Computed properties of Ni2AuSn (Fm-3m)

The starting structure is that of Ni2CuSn (Fm-3m), with Cu replaced by Au.

Method
Structure relaxed by PBE in our DFT code. Relaxed separately: the machine-learned potential MACE-MPA-0, r2SCAN (our DFT code) and PBEsol (VASP).

Computing times, on virtual CPUs of a shared Intel Xeon (Granite Rapids) server
Method | k-points | One run
PBE (our DFT code) | 10×10×10 | 16 s on 1 CPU
PBEsol (VASP) | 10×10×10 | not given
r2SCAN (our DFT code) | 10×10×10 | 16 s on 1 CPU
MACE-MPA-0 | n/a | under 1 s on 1 CPU
One run is the wall time to compute the 4-atom cell from scratch, at fixed geometry with those k-points, plus any analysis of its bands, orbitals and charges, which differs between methods.

The density of states is a broadened average over interpolated bands, and can be 20% or more from the value at the Fermi level itself. The properties listed below are for a state with no moment on Ni. The Fermi velocity is from interpolated bands, which at times puts it 10 to 20% too low.

Structure
{"space_group": "Fm-3m (No. 225)", "abc_angstrom": [6.205, 6.205, 6.205], "angles": [90, 90, 90], "sites": [["Ni", "8c", 0.25, 0.25, 0.25], ["Sn", "4b", 0, 0, 0.5], ["Au", "4a", 0, 0, 0]]}

Properties
Property | PBE | MACE-MPA-0 | r2SCAN | PBEsol
Formation energy (eV/atom) | −0.102 | −0.113 | −0.057 | −0.171
Volume per atom (Å³) | 14.93 | 14.78 | 14.43 | 14.21
Bulk modulus (GPa) | 147 | 157 | 166 | 174
Density of states at E_F (states/eV per atom) | 0.55 | n/a | 0.50 | 0.52
Shear modulus (GPa) | 26 | 29 | 29 | 32
Highest phonon at Γ (cm⁻¹) | 184 | 162 | 195 | 199
Mean Fermi velocity (10⁵ m/s) | 6.5 | n/a | 7.2 | 6.9

It has no band gap in PBE, and the states at the Fermi level are mainly Ni d.

Stability
At 0 K, PBE finds no imaginary vibration at the zone centre, though MACE-MPA-0 finds a vibration that is very soft or unstable.